Relaxed structures: Pb6SnS7

One point defect at a time was put into Pb6SnS7: Pb vacancy (site 3 of 3); Sn-on-Pb antisite (site 3 of 3); Cu interstitial. The perfect cell has 28 atoms. Its lattice was held, and the atoms relaxed.

Pb6SnS7 (Immm), relaxed in AM05 (VASP):
{"group": "Immm", "cell": {"a": 4.164, "b": 5.891, "c": 29.163}, "sites": [["Pb", "4i", 0, 0, 0.0709], ["Pb", "4i", 0, 0, 0.2144], ["Pb", "4i", 0, 0, 0.3583], ["S", "2b", 0, 0.5, 0.5], ["S", "4j", 0, 0.5, 0.0688], ["S", "4j", 0, 0.5, 0.2133], ["S", "4j", 0, 0.5, 0.357], ["Sn", "2c", 0, 0, 0.5]]}

A neutral Pb vacancy (site 3 of 3) in Pb6SnS7 (Immm), 28-atom cell, relaxed in r2SCAN (our DFT code):
27
Lattice="-4.2092 5.9556 0 -4.2086 -5.9552 0 2.1043 2.9776 14.7357" pbc="T T T"
Sn -2.104 -2.978 0.029
Sn -2.105 2.978 0.001
S -4.412 -2.962 1.782
S -4.005 2.963 1.782
Pb 0 0 2.199
Pb -4.209 0 2.266
S -6.374 0.013 4.138
S -2.044 -0.012 4.138
Pb -2.105 2.978 4.342
Pb -2.104 -2.978 4.408
S -4.166 -3.001 6.216
S -4.252 3.001 6.216
Pb 0 0 6.28
Pb -2.104 -2.978 8.381
Pb -2.105 2.978 8.405
S -1.989 0.005 8.586
S -2.22 5.95 8.586
Pb -4.209 0 10.394
Pb 0 0 10.442
S -4.198 2.967 10.435
S -0.011 2.988 10.435
Pb -2.104 -2.978 12.649
Pb -2.105 2.978 12.641
S -2.322 -0.007 12.958
S -1.887 5.962 12.958
S -4.185 2.771 14.655
S -0.024 3.184 14.655

A neutral Pb vacancy (site 3 of 3) in Pb6SnS7 (Immm), 28-atom cell, relaxed in PBEsol (our DFT code) (doubtful: it relaxed to a cell whose proportions differ from the given one's by over 8%):
27
Lattice="-4.156 5.882 0 -4.1575 -5.8831 0 2.0788 2.9415 14.5553" pbc="T T T"
Sn -2.079 -2.942 0.025
Sn -2.078 2.941 0.01
S -4.314 -2.929 1.803
S -4 2.928 1.803
Pb -4.157 -0.001 2.216
Pb 0 0 2.165
S -6.284 0.014 4.105
S -2.029 -0.015 4.105
Pb -2.079 -2.942 4.313
Pb -2.078 2.941 4.263
S -4.125 -2.952 6.148
S -4.188 2.951 6.148
Pb 0 0 6.209
Pb -2.079 -2.942 8.261
Pb -2.078 2.941 8.269
S -1.971 0.005 8.475
S -2.185 5.877 8.475
Pb -4.157 -0.001 10.291
Pb 0 0 10.343
S -4.15 2.934 10.32
S -0.006 2.948 10.32
Pb -2.079 -2.942 12.472
Pb -2.078 2.941 12.467
S -2.265 -0.006 12.769
S -1.891 5.887 12.769
S -4.134 2.767 14.494
S -0.022 3.115 14.494

A neutral Pb vacancy (site 3 of 3) in Pb6SnS7 (Immm), 28-atom cell, relaxed in LDA (CP2K):
27
Lattice="-4.0935 5.7963 0 -4.0935 -5.7963 0 2.0467 2.8982 14.332" pbc="T T T"
Sn -2.047 -2.898 0.029
Sn -2.047 2.898 0.012
S -4.214 -2.885 1.812
S -3.973 2.885 1.812
Pb -4.093 0 2.181
Pb 0 0 2.153
S -6.181 0.013 4.051
S -2.006 -0.013 4.051
Pb -2.047 -2.898 4.235
Pb -2.047 2.898 4.197
S -4.064 -2.906 6.047
S -4.122 2.906 6.047
Pb 0 0 6.121
Pb -2.047 -2.898 8.143
Pb -2.047 2.898 8.152
S -1.945 0.004 8.333
S -2.149 5.792 8.333
Pb -4.093 0 10.147
S -4.087 2.89 10.147
S -0.006 2.906 10.147
Pb 0 0 10.174
Pb -2.047 -2.898 12.286
Pb -2.047 2.898 12.28
S -2.216 -0.005 12.538
S -1.878 5.801 12.538
S -4.073 2.763 14.268
S -0.02 3.033 14.268

A neutral Sn-on-Pb antisite (site 3 of 3) in Pb6SnS7 (Immm), 28-atom cell, relaxed in r2SCAN (our DFT code):
28
Lattice="-4.2092 5.9556 0 -4.2086 -5.9552 0 2.1043 2.9776 14.7357" pbc="T T T"
S -6.324 0 0.018
S -2.093 0 0.018
Sn -2.105 2.978 0.011
S -4.221 -2.981 2.032
S -4.197 2.981 2.032
Pb -4.209 0 2.095
Pb 0 0 2.095
Pb -2.104 -2.978 4.19
Pb -2.105 2.978 4.186
S -6.276 0.001 4.259
S -2.142 -0.001 4.259
S -4.202 -2.943 6.288
Sn -4.209 0 6.295
Pb 0 0 6.319
S -4.216 2.943 6.288
Pb -2.104 -2.978 8.408
S -2.127 0 8.419
Pb -2.105 2.978 8.411
S -2.082 5.955 8.419
Pb -4.209 0 10.535
Pb 0 0 10.535
S -4.203 2.978 10.526
S -0.007 2.977 10.526
Pb -2.104 -2.978 12.645
Pb -2.105 2.978 12.642
S -2.09 0.001 12.696
S -2.119 5.955 12.696
Sn 0 0 14.72

A neutral Sn-on-Pb antisite (site 3 of 3) in Pb6SnS7 (Immm), 28-atom cell, relaxed in PBEsol (our DFT code) (doubtful: it relaxed to a cell whose proportions differ from the given one's by over 8%):
28
Lattice="-4.156 5.882 0 -4.1575 -5.8831 0 2.0788 2.9415 14.5553" pbc="T T T"
S -6.244 -0.002 0.016
S -2.07 0.001 0.016
Sn -2.078 2.941 0.001
S -4.162 -2.945 1.998
S -4.151 2.944 1.998
Pb -4.157 -0.001 2.075
Pb 0 0 2.089
Pb -2.079 -2.942 4.131
Pb -2.078 2.941 4.131
S -6.202 0 4.206
S -2.112 -0.001 4.206
S -4.153 -2.903 6.207
Sn -4.157 -0.001 6.236
Pb 0 0 6.245
S -4.16 2.902 6.207
Pb -2.079 -2.942 8.306
S -2.107 -0.001 8.31
Pb -2.078 2.941 8.305
S -2.049 5.883 8.31
Pb -4.157 -0.001 10.419
Pb 0 0 10.407
S -4.153 2.943 10.394
S -0.003 2.939 10.394
Pb -2.079 -2.942 12.49
S -2.069 0.001 12.541
Pb -2.078 2.941 12.49
S -2.087 5.881 12.541
Sn 0 0 14.55

A neutral Sn-on-Pb antisite (site 3 of 3) in Pb6SnS7 (Immm), 28-atom cell, relaxed in LDA (CP2K):
28
Lattice="-4.0935 5.7963 0 -4.0935 -5.7963 0 2.0467 2.8982 14.332" pbc="T T T"
S -6.147 -0.001 0.013
S -2.04 0.001 0.013
Sn -2.047 2.898 0
S -4.097 -2.901 1.984
Pb -4.093 0 2.044
S -4.089 2.901 1.984
Pb 0 0 2.06
Pb -2.047 -2.898 4.073
S -6.113 0 4.135
S -2.074 0 4.135
Pb -2.047 2.898 4.073
S -4.09 -2.867 6.119
Sn -4.093 0 6.14
Pb 0 0 6.146
S -4.096 2.867 6.119
Pb -2.047 -2.898 8.182
S -2.071 0 8.185
Pb -2.047 2.898 8.182
S -2.023 5.797 8.185
Pb 0 0 10.24
S -4.09 2.9 10.235
S -0.003 2.896 10.235
Pb -4.093 0 10.255
Pb -2.047 -2.898 12.289
S -2.039 0.001 12.336
Pb -2.047 2.898 12.29
S -2.055 5.796 12.336
Sn 0 0 14.328

A neutral Cu interstitial in Pb6SnS7 (Immm), 28-atom cell, relaxed in r2SCAN (our DFT code):
29
Lattice="-4.2092 5.9556 0 -4.2086 -5.9552 0 2.1043 2.9776 14.7357" pbc="T T T"
S -2.109 -0.098 0.073
Sn -2.114 -2.571 0.679
S -4.242 -2.562 2.187
Pb -4.266 0.284 2.174
Pb 0.049 0.289 2.17
S -4.168 3.391 2.159
S -2.095 0.235 4.131
S -6.32 0.226 4.227
Pb -2.109 -2.775 4.394
Pb -2.105 3.168 4.353
S -4.214 -2.888 6.343
S -4.2 3.071 6.338
Pb -4.203 0.077 6.365
Pb -0.006 0.086 6.361
S -2.12 -0.022 8.423
S -2.081 5.937 8.394
Pb -6.295 2.934 8.478
Pb -2.123 2.939 8.478
Pb -4.208 -0.148 10.544
S -4.211 2.834 10.544
S 0.004 2.84 10.465
Pb -4.211 5.823 10.464
Pb -6.391 2.731 12.614
Pb -2.029 2.72 12.616
S -2.071 -0.275 12.667
S -2.121 5.683 12.692
Cu -4.202 4.876 13.41
S -4.204 2.792 14.582
Sn -4.232 0.096 14.709

A neutral Cu interstitial in Pb6SnS7 (Immm), 28-atom cell, relaxed in PBEsol (our DFT code) (doubtful: it relaxed to a cell whose proportions differ from the given one's by over 8%):
29
Lattice="-4.156 5.882 0 -4.1575 -5.8831 0 2.0788 2.9415 14.5553" pbc="T T T"
S -2.079 0.099 0.098
Sn -2.08 -2.467 0.592
S -4.215 -2.688 2.106
Pb -4.221 0.246 2.149
Pb 0.063 0.245 2.149
S -4.1 3.194 2.107
S -2.071 0.129 4.145
S -6.241 0.128 4.207
Pb -2.083 -2.785 4.292
Pb -2.076 3.084 4.276
S -4.154 -2.88 6.27
Pb -4.144 0.059 6.272
Pb -0.014 0.067 6.275
S -4.16 3.007 6.252
S -2.102 -0.035 8.332
S -2.051 5.849 8.321
Pb -6.217 2.909 8.36
Pb -2.097 2.916 8.361
Pb -4.152 5.793 10.323
Pb -4.159 -0.109 10.419
S -4.154 2.846 10.444
S -0.001 2.849 10.359
S -2.049 -0.215 12.529
Pb -6.306 2.741 12.47
Pb -2.006 2.739 12.47
S -2.106 5.668 12.531
Cu -4.156 4.803 13.187
Sn -4.157 0.071 14.532
S -4.155 2.904 14.501

A neutral Cu interstitial in Pb6SnS7 (Immm), 28-atom cell, relaxed in AM05 (VASP):
29
Lattice="-4.1641 5.8913 0 -4.1641 -5.8913 0 2.0821 2.9456 14.5814" pbc="T T T"
S -2.081 0.099 0.102
Sn -2.083 -2.47 0.587
S -4.217 -2.708 2.108
S -4.114 3.182 2.11
Pb -4.225 0.23 2.156
Pb 0.059 0.228 2.157
S -6.251 0.119 4.216
S -2.076 0.119 4.157
Pb -2.086 -2.8 4.297
Pb -2.08 3.08 4.283
S -4.162 -2.89 6.28
Pb -4.152 0.055 6.286
Pb -0.013 0.061 6.288
S -4.167 3.006 6.263
S -2.104 -0.029 8.348
S -2.058 5.864 8.338
Pb -6.229 2.92 8.375
Pb -2.099 2.925 8.376
Pb -4.16 5.813 10.348
Pb -4.166 -0.1 10.436
S -0.002 2.866 10.377
S -4.161 2.864 10.462
S -2.052 -0.203 12.55
Pb -6.312 2.763 12.491
Pb -2.015 2.761 12.492
S -2.113 5.687 12.55
Cu -4.165 4.813 13.21
S -4.164 2.909 14.524
Sn -4.163 0.075 14.554

A neutral Cu interstitial in Pb6SnS7 (Immm), 28-atom cell, relaxed in LDA (CP2K):
29
Lattice="-4.0935 5.7963 0 -4.0935 -5.7963 0 2.0467 2.8982 14.332" pbc="T T T"
S -2.047 0.086 0.086
Sn -2.048 -2.445 0.58
S -4.149 -2.648 2.086
Pb -4.153 0.242 2.131
Pb 0.058 0.241 2.131
S -4.039 3.148 2.083
S -6.145 0.126 4.139
S -2.04 0.127 4.086
Pb -2.051 -2.745 4.239
Pb -2.044 3.041 4.231
S -4.092 -2.839 6.17
Pb -4.081 0.057 6.181
Pb -0.013 0.064 6.183
S -4.095 2.961 6.158
S -2.066 -0.045 8.191
Pb -6.122 2.862 8.238
Pb -2.066 2.868 8.24
S -2.024 5.753 8.183
Pb -4.096 -0.107 10.246
S 0 2.802 10.198
Pb -4.09 5.712 10.158
S -4.092 2.8 10.267
S -2.037 -0.194 12.313
Pb -6.212 2.713 12.281
Pb -1.975 2.71 12.281
S -2.057 5.602 12.315
Cu -4.095 4.744 12.973
Sn -4.095 0.08 14.325
S -4.091 2.858 14.289
